Relaxed structures: InSb

Biaxial strain was applied to InSb in the (001) plane. Positive strain is tensile. The atoms and the rest of the lattice relaxed, so that the only stress is the imposed one.

InSb (F-43m), -1.5% biaxial strain in the (001) plane, relaxed in r2SCAN (VASP):
{"group": "I-4m2", "cell": {"a": 4.568, "c": 6.656}, "sites": [["In", "2a", 0, 0, 0], ["Sb", "2d", 0, 0.5, 0.75]]}

InSb (F-43m), -1.5% biaxial strain in the (001) plane, relaxed in PBEsol (GPAW):
{"group": "I-4m2", "cell": {"a": 4.525, "c": 6.603}, "sites": [["In", "2a", 0, 0, 0], ["Sb", "2d", 0, 0.5, 0.75]]}

InSb (F-43m), -1.5% biaxial strain in the (001) plane, relaxed in LDA (VASP):
{"group": "I-4m2", "cell": {"a": 4.5, "c": 6.567}, "sites": [["In", "2a", 0, 0, 0], ["Sb", "2d", 0, 0.5, 0.75]]}

InSb (F-43m), -1.5% biaxial strain in the (001) plane, relaxed in revTPSS (VASP):
{"group": "I-4m2", "cell": {"a": 4.56, "c": 6.654}, "sites": [["In", "2a", 0, 0, 0], ["Sb", "2d", 0, 0.5, 0.75]]}

InSb (F-43m), +1.5% biaxial strain in the (001) plane, relaxed in r2SCAN (VASP):
{"group": "I-4m2", "cell": {"a": 4.707, "c": 6.452}, "sites": [["In", "2a", 0, 0, 0], ["Sb", "2c", 0, 0.5, 0.25]]}

InSb (F-43m), +1.5% biaxial strain in the (001) plane, relaxed in PBEsol (GPAW):
{"group": "I-4m2", "cell": {"a": 4.662, "c": 6.386}, "sites": [["In", "2a", 0, 0, 0], ["Sb", "2c", 0, 0.5, 0.25]]}

InSb (F-43m), +1.5% biaxial strain in the (001) plane, relaxed in LDA (VASP):
{"group": "I-4m2", "cell": {"a": 4.637, "c": 6.349}, "sites": [["In", "2a", 0, 0, 0], ["Sb", "2d", 0, 0.5, 0.75]]}

InSb (F-43m), +1.5% biaxial strain in the (001) plane, relaxed in revTPSS (VASP):
{"group": "I-4m2", "cell": {"a": 4.699, "c": 6.435}, "sites": [["In", "2a", 0, 0, 0], ["Sb", "2d", 0, 0.5, 0.75]]}

InSb (F-43m), +3% biaxial strain in the (001) plane, relaxed in PBEsol (GPAW):
{"group": "I-4m2", "cell": {"a": 4.731, "c": 6.275}, "sites": [["In", "2a", 0, 0, 0], ["Sb", "2d", 0, 0.5, 0.75]]}

InSb (F-43m), +3% biaxial strain in the (001) plane, relaxed in LDA (VASP):
{"group": "I-4m2", "cell": {"a": 4.705, "c": 6.238}, "sites": [["In", "2a", 0, 0, 0], ["Sb", "2c", 0, 0.5, 0.25]]}

InSb (F-43m), +3% biaxial strain in the (001) plane, relaxed in revTPSS (VASP):
{"group": "I-4m2", "cell": {"a": 4.768, "c": 6.322}, "sites": [["In", "2a", 0, 0, 0], ["Sb", "2c", 0, 0.5, 0.25]]}

InSb (F-43m), +3% biaxial strain in the (001) plane, other dimensions held, relaxed in PBEsol (GPAW):
{"group": "I-4m2", "cell": {"a": 4.731, "c": 6.496}, "sites": [["In", "2a", 0, 0, 0], ["Sb", "2d", 0, 0.5, 0.75]]}

InSb (F-43m), +3% biaxial strain in the (001) plane, other dimensions held, relaxed in LDA (VASP):
{"group": "I-4m2", "cell": {"a": 4.705, "c": 6.461}, "sites": [["In", "2a", 0, 0, 0], ["Sb", "2c", 0, 0.5, 0.25]]}

InSb (F-43m), +3% biaxial strain in the (001) plane, other dimensions held, relaxed in revTPSS (VASP):
{"group": "I-4m2", "cell": {"a": 4.768, "c": 6.547}, "sites": [["In", "2a", 0, 0, 0], ["Sb", "2c", 0, 0.5, 0.25]]}
